Relaxed structures: MgS2O7

The amount of Sb in MgS2O7 was varied, by putting it in place of one Mg atom (site 1 of 2) in cells of 60 and 40 atoms. In each cell the atoms and the lattice relaxed.

Sb substituting for Mg (site 1 of 2) in MgS2O7 (P-1), 16.7% Sb, spin-polarized, relaxed in HSE06:
{"group": "P-1", "cell": {"a": 9.93, "b": 9.966, "c": 10.362, "alpha": 64.48, "beta": 85.39, "gamma": 69.24}, "sites": [["Mg", "1g", 0, 0.5, 0.5], ["Mg", "2i", 0.3206, 0.5223, 0.839], ["Mg", "2i", 0.337, 0.9984, 0.3372], ["O", "2i", 0.0005, 0.8554, 0.483], ["O", "2i", 0.0207, 0.9322, 0.2386], ["O", "2i", 0.0433, 0.3918, 0.3661], ["O", "2i", 0.1031, 0.1884, 0.9509], ["O", "2i", 0.1163, 0.6498, 0.3985], ["O", "2i", 0.1268, 0.1651, 0.3112], ["O", "2i", 0.1274, 0.681, 0.7198], ["O", "2i", 0.2019, 0.3228, 0.6342], ["O", "2i", 0.214, 0.3661, 0.9459], ["O", "2i", 0.2405, 0.822, 0.3904], ["O", "2i", 0.2766, 0.6502, 0.9611], ["O", "2i", 0.3071, 0.8293, 0.0479], ["O", "2i", 0.3134, 0.0865, 0.115], ["O", "2i", 0.3452, 0.1564, 0.8688], ["O", "2i", 0.3493, 0.9369, 0.5549], ["O", "2i", 0.3547, 0.8689, 0.8054], ["O", "2i", 0.3731, 0.4072, 0.704], ["O", "2i", 0.4208, 0.1718, 0.3091], ["O", "2i", 0.4434, 0.659, 0.7233], ["O", "2i", 0.4583, 0.1757, 0.6547], ["O", "2i", 0.4842, 0.3601, 0.9922], ["S", "2i", 0.0104, 0.2673, 0.3545], ["S", "2i", 0.1054, 0.8081, 0.3706], ["S", "2i", 0.2365, 0.2036, 0.979], ["S", "2i", 0.343, 0.2775, 0.7003], ["S", "2i", 0.3642, 0.7346, 0.9721], ["S", "2i", 0.4386, 0.8182, 0.6851], ["Sb", "1a", 0, 0, 0]]}

Sb substituting for Mg (site 1 of 2) in MgS2O7 (P-1), 16.7% Sb, spin-polarized, relaxed in PBEsol:
{"group": "P-1", "cell": {"a": 9.923, "b": 9.941, "c": 10.377, "alpha": 64.43, "beta": 85.5, "gamma": 69.09}, "sites": [["Mg", "1g", 0, 0.5, 0.5], ["Mg", "2i", 0.3209, 0.5226, 0.8386], ["Mg", "2i", 0.3372, 0.9976, 0.3371], ["O", "2i", 0.0041, 0.14, 0.5195], ["O", "2i", 0.0222, 0.9382, 0.236], ["O", "2i", 0.0435, 0.3932, 0.3647], ["O", "2i", 0.0996, 0.1919, 0.9457], ["O", "2i", 0.1154, 0.65, 0.3966], ["O", "2i", 0.1275, 0.1641, 0.3092], ["O", "2i", 0.1297, 0.683, 0.7178], ["O", "2i", 0.1995, 0.3233, 0.6328], ["O", "2i", 0.2133, 0.3677, 0.9456], ["O", "2i", 0.2431, 0.8194, 0.3944], ["O", "2i", 0.2739, 0.6497, 0.9619], ["O", "2i", 0.3039, 0.8311, 0.0501], ["O", "2i", 0.3115, 0.0831, 0.1157], ["O", "2i", 0.348, 0.1534, 0.869], ["O", "2i", 0.3498, 0.941, 0.553], ["O", "2i", 0.3499, 0.874, 0.8044], ["O", "2i", 0.3728, 0.4097, 0.702], ["O", "2i", 0.419, 0.1733, 0.3051], ["O", "2i", 0.4431, 0.6585, 0.7238], ["O", "2i", 0.4588, 0.1758, 0.6516], ["O", "2i", 0.4843, 0.3591, 0.9925], ["S", "2i", 0.0107, 0.2664, 0.3546], ["S", "2i", 0.1057, 0.8096, 0.37], ["S", "2i", 0.2353, 0.2035, 0.978], ["S", "2i", 0.3426, 0.2783, 0.6986], ["S", "2i", 0.3618, 0.7356, 0.973], ["S", "2i", 0.4383, 0.8197, 0.6855], ["Sb", "1a", 0, 0, 0]]}

Sb substituting for Mg (site 1 of 2) in MgS2O7 (P-1), 16.7% Sb, spin-polarized, relaxed in r2SCAN:
{"group": "P-1", "cell": {"a": 9.864, "b": 9.931, "c": 10.251, "alpha": 85.17, "beta": 64.69, "gamma": 68.88}, "sites": [["Mg", "1f", 0.5, 0, 0.5], ["Mg", "2i", 0.0036, 0.6616, 0.6611], ["Mg", "2i", 0.475, 0.6819, 0.1606], ["O", "2i", 0.0548, 0.654, 0.4439], ["O", "2i", 0.0631, 0.9711, 0.7623], ["O", "2i", 0.0834, 0.3151, 0.1155], ["O", "2i", 0.1256, 0.6501, 0.1897], ["O", "2i", 0.1422, 0.0024, 0.5169], ["O", "2i", 0.1559, 0.349, 0.8666], ["O", "2i", 0.1637, 0.1299, 0.3075], ["O", "2i", 0.1716, 0.4223, 0.3056], ["O", "2i", 0.1719, 0.6921, 0.9401], ["O", "2i", 0.1791, 0.4583, 0.6466], ["O", "2i", 0.1845, 0.7546, 0.6005], ["O", "2i", 0.1892, 0.1038, 0.9474], ["O", "2i", 0.3116, 0.8729, 0.2773], ["O", "2i", 0.3193, 0.199, 0.6312], ["O", "2i", 0.3381, 0.5611, 0.2763], ["O", "2i", 0.3507, 0.7245, 0.0315], ["O", "2i", 0.3513, 0.8826, 0.6037], ["O", "2i", 0.3597, 0.4834, 0.9895], ["O", "2i", 0.3681, 0.2129, 0.9475], ["O", "2i", 0.3968, 0.0374, 0.3595], ["O", "2i", 0.4151, 0.3653, 0.6965], ["S", "2i", 0.1777, 0.5647, 0.3128], ["S", "2i", 0.1928, 0.8908, 0.6278], ["S", "2i", 0.2033, 0.2373, 0.9788], ["S", "2i", 0.2654, 0.6366, 0.0205], ["S", "2i", 0.2661, 0.0102, 0.3509], ["S", "2i", 0.2799, 0.3406, 0.6949], ["Sb", "1a", 0, 0, 0]]}

Sb substituting for Mg (site 1 of 2) in MgS2O7 (P-1), 25% Sb, spin-polarized, relaxed in HSE06:
{"group": "P-1", "cell": {"a": 7.625, "b": 9.397, "c": 9.747, "alpha": 112.65, "beta": 108.2, "gamma": 98.64}, "sites": [["Mg", "1f", 0.5, 0, 0.5], ["Mg", "2i", 0.2662, 0.5355, 0.7615], ["O", "2i", 0.0251, 0.8434, 0.5537], ["O", "2i", 0.0297, 0.5855, 0.3579], ["O", "2i", 0.1039, 0.2102, 0.945], ["O", "2i", 0.1149, 0.2036, 0.2677], ["O", "2i", 0.2127, 0.682, 0.6458], ["O", "2i", 0.2561, 0.0818, 0.4342], ["O", "2i", 0.283, 0.3801, 0.8709], ["O", "2i", 0.2833, 0.3679, 0.5568], ["O", "2i", 0.2897, 0.7161, 0.9738], ["O", "2i", 0.3113, 0.8222, 0.5085], ["O", "2i", 0.3587, 0.1391, 0.8761], ["O", "2i", 0.4153, 0.0098, 0.1331], ["O", "2i", 0.4321, 0.8376, 0.2647], ["O", "2i", 0.4329, 0.3797, 0.1296], ["S", "2i", 0.1555, 0.7212, 0.5132], ["S", "2i", 0.174, 0.2074, 0.4263], ["S", "2i", 0.294, 0.2914, 0.9628], ["S", "2i", 0.4244, 0.8564, 0.1228], ["Sb", "1a", 0, 0, 0]]}

Sb substituting for Mg (site 1 of 2) in MgS2O7 (P-1), 25% Sb, spin-polarized, relaxed in PBEsol:
{"group": "P-1", "cell": {"a": 7.618, "b": 9.34, "c": 9.756, "alpha": 112.67, "beta": 108.57, "gamma": 98.35}, "sites": [["Mg", "1f", 0.5, 0, 0.5], ["Mg", "2i", 0.2679, 0.5357, 0.7617], ["O", "2i", 0.0254, 0.8469, 0.5529], ["O", "2i", 0.0289, 0.5819, 0.3569], ["O", "2i", 0.0977, 0.2095, 0.9415], ["O", "2i", 0.109, 0.2067, 0.2651], ["O", "2i", 0.2164, 0.6839, 0.649], ["O", "2i", 0.2554, 0.0772, 0.4269], ["O", "2i", 0.2845, 0.379, 0.8686], ["O", "2i", 0.2861, 0.3686, 0.5571], ["O", "2i", 0.2879, 0.7177, 0.9722], ["O", "2i", 0.3129, 0.8217, 0.5066], ["O", "2i", 0.3553, 0.1322, 0.8759], ["O", "2i", 0.4128, 0.0159, 0.1383], ["O", "2i", 0.4309, 0.3791, 0.1313], ["O", "2i", 0.4348, 0.8348, 0.2655], ["S", "2i", 0.1566, 0.7207, 0.5131], ["S", "2i", 0.1731, 0.2067, 0.424], ["S", "2i", 0.2921, 0.2895, 0.9617], ["S", "2i", 0.4237, 0.859, 0.1241], ["Sb", "1a", 0, 0, 0]]}

Sb substituting for Mg (site 1 of 2) in MgS2O7 (P-1), 25% Sb, spin-polarized, relaxed in r2SCAN:
{"group": "P-1", "cell": {"a": 7.535, "b": 9.269, "c": 9.725, "alpha": 113.02, "beta": 108.25, "gamma": 97.98}, "sites": [["Mg", "1f", 0.5, 0, 0.5], ["Mg", "2i", 0.2696, 0.5374, 0.7628], ["O", "2i", 0.0284, 0.8457, 0.5489], ["O", "2i", 0.0297, 0.5784, 0.352], ["O", "2i", 0.0916, 0.2177, 0.9462], ["O", "2i", 0.1051, 0.2057, 0.2676], ["O", "2i", 0.2153, 0.6787, 0.6426], ["O", "2i", 0.2493, 0.0709, 0.4236], ["O", "2i", 0.2845, 0.3832, 0.8729], ["O", "2i", 0.2864, 0.3642, 0.5587], ["O", "2i", 0.2946, 0.7271, 0.9726], ["O", "2i", 0.317, 0.8148, 0.5011], ["O", "2i", 0.3466, 0.1323, 0.8779], ["O", "2i", 0.427, 0.3813, 0.1336], ["O", "2i", 0.4276, 0.0245, 0.1445], ["O", "2i", 0.4433, 0.838, 0.2647], ["S", "2i", 0.1585, 0.7163, 0.5077], ["S", "2i", 0.1698, 0.2038, 0.4249], ["S", "2i", 0.2872, 0.2935, 0.9652], ["S", "2i", 0.4335, 0.8649, 0.1256], ["Sb", "1a", 0, 0, 0]]}
